Relaxed structures: CdS

Biaxial strain was applied to CdS in the (110) plane. Positive strain is tensile. The atoms and the rest of the lattice relaxed, so that the only stress is the imposed one.

CdS (F-43m), -0.5% biaxial strain in the (110) plane, relaxed in PBEsol (VASP):
{"group": "Imm2", "cell": {"a": 4.104, "b": 4.146, "c": 5.804}, "sites": [["Cd", "2a", 0, 0, 0.9988], ["S", "2b", 0, 0.5, 0.7512]]}

CdS (F-43m), -1% biaxial strain in the (110) plane, relaxed in PBEsol (VASP):
{"group": "Imm2", "cell": {"a": 4.083, "b": 4.168, "c": 5.775}, "sites": [["Cd", "2a", 0, 0, 0.9976], ["S", "2b", 0, 0.5, 0.7524]]}

CdS (F-43m), -1.5% biaxial strain in the (110) plane, relaxed in PBEsol (VASP):
{"group": "Imm2", "cell": {"a": 4.063, "b": 4.19, "c": 5.745}, "sites": [["Cd", "2a", 0, 0, 0.9964], ["S", "2b", 0, 0.5, 0.7536]]}

CdS (F-43m), -1.5% biaxial strain in the (110) plane, other dimensions held, relaxed in PBEsol (VASP):
{"group": "Imm2", "cell": {"a": 4.063, "b": 4.124, "c": 5.745}, "sites": [["Cd", "2a", 0, 0, 0.9982], ["S", "2b", 0, 0.5, 0.7518]]}
